Mg3PbSe4 (P-43m)

Mg3PbSe4 was modelled from Mg3HgSe4 (P-43m; itself made from CdZn3Se4 by substitution) by replacing Hg by Pb.

The geometry is from PBEsol (VASP, 450 eV cutoff) under symmetry constraints. Single-point runs followed with G0W0@PBE (VASP). Values from the machine-learned potential PET-OMat-S+D3(BJ) follow a separate relaxation.

Computing times, on virtual CPUs of a shared Intel Xeon server
Method | k-points | One run
PBEsol (VASP) | 4×4×4 | not given
mBJ (VASP) | 4×4×4 | not given
PBE0@PBE (GPAW) | 2×2×2 | 40 s on 2 CPUs
G0W0@PBE (VASP) | 2×2×2 | not given
PET-OMat-S+D3(BJ) | n/a | under 1 s on 1 CPU
One run is the wall time to compute the 8-atom cell from scratch, at fixed geometry with those k-points, plus any analysis of its bands, orbitals and charges, which differs between methods.

The G0W0@PBE gap is rough, as its k-mesh is coarse. Spin-orbit coupling is left out of the properties listed below, though the crystal holds Pb. For the thermal conductivity, force constants were fitted to randomly displaced supercells, with k-meshes of their own, for the phonons' Boltzmann equation with three-phonon, four-phonon and isotope scattering. The crystal is perfect, ordered and at its 0 K volume, and conduction by electrons is left out. With PBEsol, half of 51 measured crystals came within a fifth and nine in ten within a factor of 1.7, not counting the softest and most anharmonic, for which no value is given. Heat that tunnels between modes is added, by Wigner's formula. A learned potential lacks long-range dipole forces, and is typically 10 to 25% from DFT.

Cubic, P-43m (No. 215), with a = 6.149 Å
Mg 3c (0, 1/2, 1/2)
Se 4e (0.272, 0.272, 0.272)
Pb 1a (0, 0, 0)

Property | Method and value
Band gap (eV) | PBEsol gives 1.34, G0W0@PBE gives 2.38
Formation energy (eV/atom) | PBEsol gives −0.938, PET-OMat-S+D3(BJ) gives −0.944
Volume per atom (Å³) | PBEsol gives 29.07, PET-OMat-S+D3(BJ) gives 28.98
Mean lattice thermal conductivity at 300 K (W/(m K)) | PBEsol gives 1.60, PET-OMat-S+D3(BJ) gives 0.78
Mean static permittivity | PBEsol gives 9.1

In PBEsol the gap is indirect; the valence edge is mainly Se p.

At 0 K, PBEsol finds no imaginary vibration at the zone centre.